Relaxed structures: PtNiGe

In PtNiGe, a fraction x of the Ni atoms was replaced by Pd. Every composition used one cell of 12 atoms with 4 of these sites, and the atoms and the lattice relaxed.

Pt4Ni3PdGe4 (I-42m), relaxed in PBEsol (GPAW):
{"group": "I-42m", "cell": {"a": 5.176, "c": 12.457}, "sites": [["Ge", "8i", 0.2403, 0.2403, 0.6254], ["Ni", "2b", 0, 0, 0.5], ["Ni", "4c", 0, 0.5, 0], ["Pd", "2a", 0, 0, 0], ["Pt", "8i", 0.2491, 0.2491, 0.3197]]}

Pt2NiPdGe2 (P-4m2), relaxed in r2SCAN (VASP):
{"group": "P-4m2", "cell": {"a": 3.712, "c": 6.333}, "sites": [["Ge", "2g", 0, 0.5, 0.7433], ["Ni", "1b", 0.5, 0.5, 0], ["Pd", "1a", 0, 0, 0], ["Pt", "2g", 0, 0.5, 0.3622]]}

Pt2NiPdGe2 (P-4m2), relaxed in PBEsol (GPAW):
{"group": "P-4m2", "cell": {"a": 3.688, "c": 6.327}, "sites": [["Ge", "2g", 0, 0.5, 0.7435], ["Ni", "1b", 0.5, 0.5, 0], ["Pd", "1a", 0, 0, 0], ["Pt", "2g", 0, 0.5, 0.3621]]}

Pt4NiPd3Ge4 (I-42m), unstable to distortion according to a learned potential, relaxed in PBEsol (GPAW):
{"group": "I-42m", "cell": {"a": 5.293, "c": 12.686}, "sites": [["Ge", "8i", 0.2393, 0.2393, 0.8706], ["Ni", "2a", 0, 0, 0], ["Pd", "2b", 0, 0, 0.5], ["Pd", "4c", 0, 0.5, 0], ["Pt", "8i", 0.2472, 0.2472, 0.1816]]}

PtPdGe (P4/nmm), relaxed in r2SCAN (VASP):
{"group": "P4/nmm", "origin": 2, "cell": {"a": 3.808, "c": 6.41}, "sites": [["Ge", "2c", 0.25, 0.25, 0.2626], ["Pd", "2a", 0.25, 0.75, 0], ["Pt", "2c", 0.25, 0.25, 0.6356]]}

PtPdGe (P4/nmm), relaxed in PBEsol (GPAW):
{"group": "P4/nmm", "origin": 2, "cell": {"a": 3.781, "c": 6.394}, "sites": [["Ge", "2c", 0.25, 0.25, 0.2624], ["Pd", "2a", 0.25, 0.75, 0], ["Pt", "2c", 0.25, 0.25, 0.6363]]}
